Relaxed structures: Ba2Fe2OSe2F2

Films of Ba2Fe2OSe2F2 with (100) faces were cut to different thicknesses. Each has the bulk's composition, and bare surfaces. The in-plane lattice was held at the bulk's, and all atoms relaxed.

Ba2Fe2OSe2F2 (I4/mmm), spin-polarized, relaxed in PBEsol:
{"group": "I4/mmm", "cell": {"a": 4.109, "c": 19.505}, "sites": [["Ba", "4e", 0, 0, 0.1688], ["F", "4d", 0, 0.5, 0.25], ["Fe", "4c", 0, 0.5, 0], ["O", "2a", 0, 0, 0], ["Se", "4e", 0, 0, 0.4122]]}

The (100) surface of Ba2Fe2OSe2F2 (I4/mmm), 4.1 Å film, spin-polarized, relaxed in PBEsol:
18
Lattice="19.5049 0 0 0 4.109 0 0 0 15.0545" pbc="T T F"
Se 1.703 2.055 5.172
Se 17.801 2.055 5.172
Fe 0 0 5.368
F 5.636 0 6.79
F 13.869 0 6.79
Fe 0 2.055 6.919
Ba 3.056 0 7.25
Ba 16.449 0 7.25
O 0 0 7.356
O 9.752 2.055 7.698
Ba 6.697 2.055 7.805
Ba 12.808 2.055 7.805
Fe 9.752 0 8.135
F 4.117 2.055 8.264
F 15.388 2.055 8.264
Fe 9.752 2.055 9.687
Se 8.049 0 9.883
Se 11.456 0 9.883

The (100) surface of Ba2Fe2OSe2F2 (I4/mmm), 4.1 Å film, spin-polarized, relaxed in r2SCAN:
18
Lattice="19.7349 0 0 0 4.1732 0 0 0 15.0545" pbc="T T F"
Se 1.763 2.087 5.119
Se 17.972 2.087 5.119
Fe 0 0 5.304
F 5.713 0 6.808
F 14.022 0 6.808
Fe 0 2.087 6.826
Ba 3.105 0 7.221
Ba 16.63 0 7.221
O 0 0 7.299
Ba 6.763 2.087 7.833
O 9.867 2.087 7.755
Ba 12.972 2.087 7.833
Fe 9.867 0 8.229
F 4.154 2.087 8.246
F 15.581 2.087 8.246
Fe 9.867 2.087 9.751
Se 8.105 0 9.936
Se 11.63 0 9.936

The (100) surface of Ba2Fe2OSe2F2 (I4/mmm), 6.2 Å film, spin-polarized, relaxed in PBEsol:
27
Lattice="19.5049 0 0 0 4.109 0 0 0 17.1091" pbc="T T F"
F 5.334 0 6.275
F 14.171 0 6.275
Ba 6.652 2.055 6.493
O 9.752 2.055 6.509
Ba 12.853 2.055 6.493
Se 1.596 2.055 6.636
Se 17.909 2.055 6.636
Fe 0 0 6.669
Fe 9.752 0 6.761
O 0 0 8.555
Ba 3.349 0 8.555
Se 8.025 0 8.555
Se 11.48 0 8.555
Ba 16.156 0 8.555
Fe 0 2.055 8.555
F 5.085 2.055 8.555
Fe 9.752 2.055 8.555
F 14.419 2.055 8.555
Fe 9.752 0 10.348
Fe 0 0 10.44
Se 1.596 2.055 10.473
Se 17.909 2.055 10.473
Ba 6.652 2.055 10.616
O 9.752 2.055 10.6
Ba 12.853 2.055 10.616
F 5.334 0 10.834
F 14.171 0 10.834

The (100) surface of Ba2Fe2OSe2F2 (I4/mmm), 6.2 Å film, spin-polarized, relaxed in r2SCAN:
27
Lattice="19.7349 0 0 0 4.1732 0 0 0 17.1091" pbc="T T F"
F 5.341 0 6.262
F 14.394 0 6.262
Se 1.718 2.087 6.534
Ba 6.593 2.087 6.472
O 9.867 2.087 6.516
Ba 13.142 2.087 6.472
Se 18.017 2.087 6.534
Fe 0 0 6.647
Fe 9.867 0 6.734
O 0 0 8.555
Ba 3.321 0 8.555
Se 8.07 0 8.555
Se 11.665 0 8.555
Ba 16.413 0 8.555
Fe 0 2.087 8.555
F 5.121 2.087 8.555
Fe 9.867 2.087 8.555
F 14.613 2.087 8.555
Fe 9.867 0 10.375
Fe 0 0 10.462
Se 1.718 2.087 10.575
Ba 6.593 2.087 10.637
O 9.867 2.087 10.593
Ba 13.142 2.087 10.637
Se 18.017 2.087 10.575
F 5.341 0 10.847
F 14.394 0 10.847

The (100) surface of Ba2Fe2OSe2F2 (I4/mmm), 8.2 Å film, spin-polarized, relaxed in PBEsol:
36
Lattice="19.5049 0 0 0 4.109 0 0 0 19.1636" pbc="T T F"
F 5.506 0 6.332
F 13.999 0 6.332
Se 1.577 2.055 6.313
Se 17.928 2.055 6.313
Fe 0 0 6.51
Ba 6.868 2.055 6.726
Ba 12.636 2.055 6.726
O 9.752 2.055 6.801
Fe 9.752 0 7.193
Ba 3.463 0 8.159
Ba 16.042 0 8.159
Fe 0 2.055 8.273
O 0 0 8.426
F 5.035 2.055 8.491
F 14.47 2.055 8.491
Fe 9.752 2.055 8.799
Se 7.976 0 8.951
Se 11.528 0 8.951
Se 1.776 2.055 10.213
Se 17.729 2.055 10.213
Fe 0 0 10.364
F 4.717 0 10.673
F 14.787 0 10.673
O 9.752 2.055 10.737
Fe 9.752 0 10.89
Ba 6.29 2.055 11.005
Ba 13.215 2.055 11.005
Fe 0 2.055 11.97
O 0 0 12.362
Ba 2.884 0 12.437
Ba 16.621 0 12.437
Fe 9.752 2.055 12.654
F 4.247 2.055 12.831
F 15.258 2.055 12.831
Se 8.175 0 12.851
Se 11.33 0 12.851

The (100) surface of Ba2Fe2OSe2F2 (I4/mmm), 8.2 Å film, spin-polarized, relaxed in r2SCAN:
36
Lattice="19.7349 0 0 0 4.1732 0 0 0 19.1636" pbc="T T F"
F 5.55 0 6.277
F 14.185 0 6.277
Se 1.743 2.087 6.274
Se 17.992 2.087 6.274
Fe 0 0 6.482
Ba 6.878 2.087 6.662
Ba 12.857 2.087 6.662
O 9.867 2.087 6.781
Fe 9.867 0 7.143
Fe 0 2.087 8.087
Ba 3.522 0 8.155
Ba 16.213 0 8.155
O 0 0 8.42
F 5.104 2.087 8.48
F 14.631 2.087 8.48
Fe 9.867 2.087 8.798
Se 8.039 0 8.882
Se 11.696 0 8.882
Se 1.829 2.087 10.282
Se 17.906 2.087 10.282
Fe 0 0 10.366
F 4.763 0 10.683
F 14.972 0 10.683
O 9.867 2.087 10.743
Ba 6.346 2.087 11.009
Ba 13.389 2.087 11.009
Fe 9.867 0 11.077
Fe 0 2.087 12.02
O 0 0 12.382
Ba 2.99 0 12.502
Ba 16.745 0 12.502
Fe 9.867 2.087 12.682
Se 8.124 0 12.889
Se 11.611 0 12.889
F 4.317 2.087 12.887
F 15.418 2.087 12.887
